Computed properties of CrMn3Ni2 (Amm2)

CrMn3Ni2 was modelled from CrNi5 (Amm2) by replacing 60% of the Ni by Mn in an ordered pattern.

How was it computed?
We optimised the atoms and lattice with plane-wave PBEsol in VASP, keeping the symmetry. For comparison we relaxed it with the machine-learned potential MACE-MPA-0.

Computing times, on virtual CPUs of a shared AMD EPYC server
Method | k-points | One run
PBEsol (VASP) | 14×9×14 | 96 s on 12 CPUs
r2SCAN (VASP) | 14×9×14 | 4.1 min on 8 CPUs
MACE-MPA-0 | n/a | under 1 s on 1 CPU
One run is the wall time to compute the 6-atom cell from scratch, at fixed geometry with those k-points, plus any analysis of its bands, orbitals and charges, which differs between methods.

The properties listed below are for a state with no moment on Cr, Mn or Ni. The formation energy's elemental references include antiferromagnetic fcc Mn. The density of states is a broadened average over interpolated bands, and can be 20% or more from the value at the Fermi level itself.

Where are the atoms?
The crystal is orthorhombic (Amm2). Its primitive cell in fractional coordinates:
a, b, c = 2.421, 4.002, 6.567 Å; α, β, γ = 90°, 100.62°, 90°
Cr 0.0011 0 0.0022
Mn 0.6666 0 0.3332
Mn 0.3334 0 0.6667
Mn 0.5626 0.5 0.1251
Ni 0.8918 0.5 0.7835
Ni 0.2245 0.5 0.449

What is known of its stability?
At 0 K, MACE-MPA-0 finds no imaginary vibration in a supercell of 48 atoms. In PBEsol it is unstable against its elements.

What does the calculation predict?
Property | Method and value
Formation energy (eV/atom) | PBEsol gives 0.039, MACE-MPA-0 gives 0.039
Volume per atom (Å³) | PBEsol gives 10.42, MACE-MPA-0 gives 11.50
Bulk modulus (GPa) | MACE-MPA-0 gives 83
Density of states within 0.4 eV of E_F (states/eV per atom) | PBEsol gives 1.31

It has no band gap in PBEsol, and the states at the Fermi level are mainly Mn d and Ni d. The force field MEAM disagrees on the bulk modulus, giving 158 GPa.